Trigonal Fe2AsI from first principles

This crystal was derived from Fe2AsBr (R3m; itself made from MnSe by substitution) by replacing Br by I.

How was it computed?
Structure relaxed by PBEsol in the program VASP. Also run on that structure: SCAN (VASP). Relaxed separately: the machine-learned potential MACE-MPA-0.

Computing times, on virtual CPUs of a shared Intel Xeon server
Method | k-points | One run
PBEsol (VASP) | 13×13×13 | 3.1 min on 2 CPUs
SCAN (VASP) | 13×13×13 | 11 min on 2 CPUs
MACE-MPA-0 | n/a | under 1 s on 1 CPU
One run is the wall time to compute the 4-atom cell from scratch, at fixed geometry with those k-points, plus any analysis of its bands, orbitals and charges, which differs between methods.

An atom moved by 1.7 Å as the cell relaxed, so its bonds may not be those that it was built with. The cell's proportions changed by 24% as it relaxed. A machine-learned potential finds that this structure, once disturbed, distorts and gains at least 103 meV per atom. The formation energy's elemental references include the I2 molecule. Bulk Fe2AsI was computed with parallel spins. At its relaxed geometry under PBEsol, the lower of two antiparallel starts ends within 15 meV per magnetic atom, so the true order is left open.

Where are the atoms?
The crystal is trigonal (R3m). Its primitive cell in extended XYZ format, in Å:
4
Lattice="-3.5754 0 0 1.7877 -3.0964 0 1.7877 1.0321 7.2679" pbc="T T T"
Fe 0 0 1.526
Fe -1.788 -1.032 2.78
As -1.788 -1.032 0.378
I 0 -2.064 4.401

What does the calculation predict?
Property | Method and value
Formation energy (eV/atom) | PBEsol gives 0.167, MACE-MPA-0 gives 0.145
Spin moment per atom (μB) | PBEsol gives 1.04, SCAN gives 1.34
Volume per atom (Å³) | PBEsol gives 20.11, MACE-MPA-0 gives 23.33
Bulk modulus (GPa) | MACE-MPA-0 gives 37

It has no band gap in PBEsol, and the states at the Fermi level are mainly Fe d.

What is known of its stability?
At 0 K, MACE-MPA-0 finds it unstable, with imaginary vibration in a supercell of 16 atoms (down to 59i cm⁻¹). In PBEsol it is unstable against its elements.